Relaxed structures: Sn4S5Se3

Biaxial strain was applied to Sn4S5Se3 in the (001) plane. Positive strain is tensile. Indices refer to the conventional cell of the ordered crystal (Cm). On the cubic axes of the simpler crystal in which S and Se aren't told apart, (001) is of the type {111}. The atoms and the rest of the lattice relaxed, so that the only stress is the imposed one.

Sn4S5Se3 (Cm), -0.5% biaxial strain in the (001) plane, relaxed in PBEsol (VASP):
{"group": "Cm", "cell": {"a": 12.7, "b": 7.514, "c": 7.374, "beta": 124.44}, "sites": [["S", "2a", 0.128, 0, 0.3844], ["S", "4b", 0.3703, 0.2407, 0.8683], ["S", "4b", 0.3781, 0.2401, 0.377], ["Se", "2a", 0.1163, 0, 0.8777], ["Se", "2a", 0.1304, 0.5, 0.8882], ["Se", "2a", 0.1313, 0.5, 0.3675], ["Sn", "2a", 0.3738, 0, 0.1221], ["Sn", "2a", 0.374, 0, 0.6238], ["Sn", "4b", 0.1247, 0.2485, 0.6229]]}

Sn4S5Se3 (Cm), -1% biaxial strain in the (001) plane, relaxed in PBEsol (VASP):
{"group": "Cm", "cell": {"a": 12.637, "b": 7.476, "c": 7.373, "beta": 124.24}, "sites": [["S", "2a", 0.1278, 0, 0.3841], ["S", "4b", 0.3706, 0.2417, 0.8683], ["S", "4b", 0.3778, 0.2411, 0.377], ["Se", "2a", 0.1157, 0, 0.878], ["Se", "2a", 0.1305, 0.5, 0.8885], ["Se", "2a", 0.1319, 0.5, 0.3673], ["Sn", "2a", 0.3738, 0, 0.122], ["Sn", "2a", 0.374, 0, 0.6237], ["Sn", "4b", 0.1247, 0.2485, 0.6229]]}

Sn4S5Se3 (Cm), -1.5% biaxial strain in the (001) plane, relaxed in PBEsol (VASP):
{"group": "Cm", "cell": {"a": 12.573, "b": 7.438, "c": 7.372, "beta": 124.05}, "sites": [["S", "2a", 0.1277, 0, 0.3838], ["S", "4b", 0.3709, 0.2427, 0.8683], ["S", "4b", 0.3775, 0.2421, 0.377], ["Se", "2a", 0.1151, 0, 0.8783], ["Se", "2a", 0.1307, 0.5, 0.8888], ["Se", "2a", 0.1325, 0.5, 0.367], ["Sn", "2a", 0.3738, 0, 0.122], ["Sn", "2a", 0.374, 0, 0.6238], ["Sn", "4b", 0.1246, 0.2486, 0.6229]]}

Sn4S5Se3 (Cm), -1.5% biaxial strain in the (001) plane, other dimensions held, relaxed in PBEsol (VASP):
{"group": "Cm", "cell": {"a": 12.573, "b": 7.438, "c": 7.339, "beta": 124.22}, "sites": [["S", "2a", 0.1272, 0, 0.3822], ["S", "4b", 0.3713, 0.2431, 0.869], ["S", "4b", 0.3771, 0.2425, 0.3762], ["Se", "2a", 0.1149, 0, 0.8786], ["Se", "2a", 0.1314, 0.5, 0.8907], ["Se", "2a", 0.1327, 0.5, 0.3668], ["Sn", "2a", 0.3738, 0, 0.1219], ["Sn", "2a", 0.3741, 0, 0.6237], ["Sn", "4b", 0.1246, 0.2486, 0.6229]]}
